Relaxed structures: TaNbC2

In TaNbC2, one C atom in 16 (next to 4 Nb and 1 Ta) was replaced by B or Cl. All runs used one cell of 32 atoms, in which the atoms and the lattice relaxed.

B substituting for C (next to 4 Nb and 1 Ta) in TaNbC2 (P-3m1), 1 in 16, relaxed in r2SCAN (VASP):
{"group": "P3m1", "cell": {"a": 7.413, "c": 8.87}, "sites": [["B", "1a", 0, 0, 0.2217], ["C", "1a", 0, 0, 0.7199], ["C", "1c", "2/3", "1/3", 0.4732], ["C", "1c", "2/3", "1/3", 0.9694], ["C", "3d", 0.0003, 0.5002, 0.7201], ["C", "3d", 0.1668, 0.3336, 0.9696], ["C", "3d", 0.1669, 0.3339, 0.4729], ["C", "3d", 0.5022, 0.0044, 0.2227], ["Nb", "1a", 0, 0, 0.9696], ["Nb", "1c", "2/3", "1/3", 0.2207], ["Nb", "3d", 0.1705, 0.3411, 0.2206], ["Nb", "3d", 0.5, 0, 0.9718], ["Ta", "1a", 0, 0, 0.4726], ["Ta", "1c", "2/3", "1/3", 0.7218], ["Ta", "3d", 0, 0.5, 0.4708], ["Ta", "3d", 0.167, 0.334, 0.7219]]}

B substituting for C (next to 4 Nb and 1 Ta) in TaNbC2 (P-3m1), 1 in 16, relaxed in PBEsol (GPAW):
{"group": "P3m1", "cell": {"a": 7.369, "c": 8.802}, "sites": [["B", "1a", 0, 0, 0.2213], ["C", "1a", 0, 0, 0.7204], ["C", "1c", "2/3", "1/3", 0.4727], ["C", "1c", "2/3", "1/3", 0.9699], ["C", "3d", 0.0005, 0.5002, 0.7206], ["C", "3d", 0.1667, 0.3333, 0.9703], ["C", "3d", 0.1668, 0.3336, 0.4723], ["C", "3d", 0.5023, 0.0046, 0.222], ["Nb", "1a", 0, 0, 0.9687], ["Nb", "1c", "2/3", "1/3", 0.2206], ["Nb", "3d", 0.0001, 0.5001, 0.9718], ["Nb", "3d", 0.1709, 0.3418, 0.2207], ["Ta", "1a", 0, 0, 0.4735], ["Ta", "1c", "2/3", "1/3", 0.7218], ["Ta", "3d", 0, 0.5, 0.4708], ["Ta", "3d", 0.167, 0.334, 0.7218]]}

Cl substituting for C (next to 4 Nb and 1 Ta) in TaNbC2 (P-3m1), 1 in 16, relaxed in r2SCAN (VASP):
{"group": "P3m1", "cell": {"a": 7.492, "c": 8.945}, "sites": [["C", "1a", 0, 0, 0.7219], ["C", "1c", "2/3", "1/3", 0.4755], ["C", "1c", "2/3", "1/3", 0.9665], ["C", "3d", 0.0029, 0.5015, 0.7198], ["C", "3d", 0.1673, 0.3347, 0.4704], ["C", "3d", 0.168, 0.3361, 0.9715], ["C", "3d", 0.5098, 0.0195, 0.2235], ["Cl", "1a", 0, 0, 0.2228], ["Nb", "1a", 0, 0, 0.946], ["Nb", "1c", "2/3", "1/3", 0.2209], ["Nb", "3d", 0.2009, 0.4018, 0.2189], ["Nb", "3d", 0.5016, 0.0033, 0.9691], ["Ta", "1a", 0, 0, 0.4986], ["Ta", "1c", "2/3", "1/3", 0.7212], ["Ta", "3d", 0.1684, 0.3368, 0.7226], ["Ta", "3d", 0.5012, 0.0023, 0.473]]}

Cl substituting for C (next to 4 Nb and 1 Ta) in TaNbC2 (P-3m1), 1 in 16, relaxed in PBEsol (GPAW):
{"group": "P3m1", "cell": {"a": 7.442, "c": 8.87}, "sites": [["C", "1a", 0, 0, 0.7225], ["C", "1c", "2/3", "1/3", 0.4745], ["C", "1c", "2/3", "1/3", 0.9675], ["C", "3d", 0.0025, 0.5012, 0.7204], ["C", "3d", 0.1673, 0.3347, 0.4698], ["C", "3d", 0.168, 0.336, 0.972], ["C", "3d", 0.5095, 0.019, 0.2226], ["Cl", "1a", 0, 0, 0.2226], ["Nb", "1a", 0, 0, 0.9478], ["Nb", "1c", "2/3", "1/3", 0.2208], ["Nb", "3d", 0.1996, 0.3991, 0.2193], ["Nb", "3d", 0.5016, 0.0032, 0.9692], ["Ta", "1a", 0, 0, 0.497], ["Ta", "1c", "2/3", "1/3", 0.7213], ["Ta", "3d", 0.1683, 0.3365, 0.7224], ["Ta", "3d", 0.5012, 0.0024, 0.4729]]}
